Relaxed structures: Cu

In pure Cu, one Cu atom in 27 was replaced by V or Ta. All runs used one cell of 27 atoms, in which the atoms and the lattice relaxed.

Cu (Fm-3m), relaxed in optPBE-vdW (VASP):
{"group": "Fm-3m", "cell": {"a": 3.649}, "sites": [["Cu", "4a", 0, 0, 0]]}

V substituting for Cu in Cu (Fm-3m), 1 in 27, spin-polarized, relaxed in r2SCAN (our DFT code):
{"group": "Fm-3m", "cell": {"a": 10.777}, "sites": [["Cu", "24e", 0, 0, 0.333], ["Cu", "32f", 0.1667, 0.1667, 0.3333], ["Cu", "48h", 0, 0.1679, 0.1679], ["V", "4a", 0, 0, 0]]}

V substituting for Cu in Cu (Fm-3m), 1 in 27, spin-polarized, relaxed in PBEsol (our DFT code):
{"group": "Fm-3m", "cell": {"a": 10.729}, "sites": [["Cu", "24e", 0, 0, 0.3333], ["Cu", "32f", 0.1667, 0.1667, 0.3333], ["Cu", "48h", 0, 0.1674, 0.1674], ["V", "4a", 0, 0, 0]]}

V substituting for Cu in Cu (Fm-3m), 1 in 27, spin-polarized, relaxed in optPBE-vdW (VASP):
{"group": "Fm-3m", "cell": {"a": 10.984}, "sites": [["Cu", "24e", 0, 0, 0.3332], ["Cu", "32f", 0.1667, 0.1667, 0.3333], ["Cu", "48h", 0, 0.1674, 0.1674], ["V", "4a", 0, 0, 0]]}

V substituting for Cu in Cu (Fm-3m), 1 in 27, spin-polarized, relaxed in HSE06 (our DFT code):
{"group": "Fm-3m", "cell": {"a": 10.946}, "sites": [["Cu", "24e", 0, 0, 0.3326], ["Cu", "32f", 0.1667, 0.1667, 0.3333], ["Cu", "48h", 0, 0.1682, 0.1682], ["V", "4a", 0, 0, 0]]}

Ta substituting for Cu in Cu (Fm-3m), 1 in 27, relaxed in r2SCAN (our DFT code):
{"group": "Fm-3m", "cell": {"a": 10.825}, "sites": [["Cu", "24e", 0, 0, 0.3334], ["Cu", "32f", 0.1665, 0.1665, 0.3335], ["Cu", "48h", 0, 0.1689, 0.1689], ["Ta", "4a", 0, 0, 0]]}

Ta substituting for Cu in Cu (Fm-3m), 1 in 27, relaxed in PBEsol (our DFT code):
{"group": "Fm-3m", "cell": {"a": 10.784}, "sites": [["Cu", "24e", 0, 0, 0.3335], ["Cu", "32f", 0.1665, 0.1665, 0.3335], ["Cu", "48h", 0, 0.1689, 0.1689], ["Ta", "4a", 0, 0, 0]]}

Ta substituting for Cu in Cu (Fm-3m), 1 in 27, relaxed in optPBE-vdW (VASP):
{"group": "Fm-3m", "cell": {"a": 11.037}, "sites": [["Cu", "24e", 0, 0, 0.3336], ["Cu", "32f", 0.1665, 0.1665, 0.3335], ["Cu", "48h", 0, 0.1687, 0.1687], ["Ta", "4a", 0, 0, 0]]}

Ta substituting for Cu in Cu (Fm-3m), 1 in 27, relaxed in HSE06 (our DFT code):
{"group": "Fm-3m", "cell": {"a": 10.976}, "sites": [["Cu", "24e", 0, 0, 0.3333], ["Cu", "32f", 0.1664, 0.1664, 0.3336], ["Cu", "48h", 0, 0.1686, 0.1686], ["Ta", "4a", 0, 0, 0]]}
